Computed properties of PbSc2B2Se7 (R32)

This crystal was built from BaAl2B2O7 (R32) by replacing Al by Sc, then replacing Ba by Pb, then replacing O by Se.

Structure relaxed by r2SCAN in the program VASP. Also run on that structure: the hybrid HSE03 (VASP). Relaxed separately: PBE (VASP) and the machine-learned potential MACE-MPA-0.

Computing times, on virtual CPUs of a shared server
Method | k-points | One run
r2SCAN (VASP) | 4×4×4 | not given
r2SCAN (GPAW) | 4×4×4 | 55 min on 8 CPUs
PBE (VASP) | 4×4×4 | not given
HSE03 (VASP) | 3×3×3 | not given
MACE-MPA-0 | n/a | under 1 s on 1 CPU
One run is the wall time to compute the 12-atom cell from scratch, at fixed geometry with those k-points, plus any analysis of its bands, orbitals and charges, which differs between methods.

A machine-learned potential finds that this structure, once disturbed, distorts and gains at least 56 meV per atom. Spin-orbit coupling is left out of the properties listed below, though the crystal holds Pb. In r2SCAN, the conduction edge lies off the points of symmetry and was only roughly located, which at times puts the electron mass 10% or more off.

Trigonal, R32 (No. 155, hexagonal axes), with a = 6.562 Å, c = 33.023 Å
B 6c (0, 0, 0.2685)
Se 18f (0.3536, 0.2976, 0.0661), 3b (0, 0, 1/2)
Sc 6c (0, 0, 0.4259)
Pb 3a (0, 0, 0)

Sc has 4 Se at 2.45 to 2.64 Å; B has 3 Se at 1.95 Å; Pb has 6 Se at 3.07 Å.

Property | Method and value
Band gap (eV) | r2SCAN gives 2.18, HSE03 gives 2.53, PBE gives 1.88
Formation energy (eV/atom) | r2SCAN gives −0.756, PBE gives −0.630, MACE-MPA-0 gives −0.627
Volume per atom (Å³) | r2SCAN gives 34.20, PBE gives 34.62, MACE-MPA-0 gives 34.64
Harmonic-mean electron mass (m_e) | r2SCAN gives 2.260, PBE gives 2.355

In r2SCAN the gap is nearly direct; the valence edge is mainly Se p; the conduction edge is mainly Sc d. mBJ in the program VASP has no result, as it failed a test of convergence.

At 0 K, MACE-MPA-0 finds it unstable, with imaginary vibration at the zone centre (down to 27i cm⁻¹).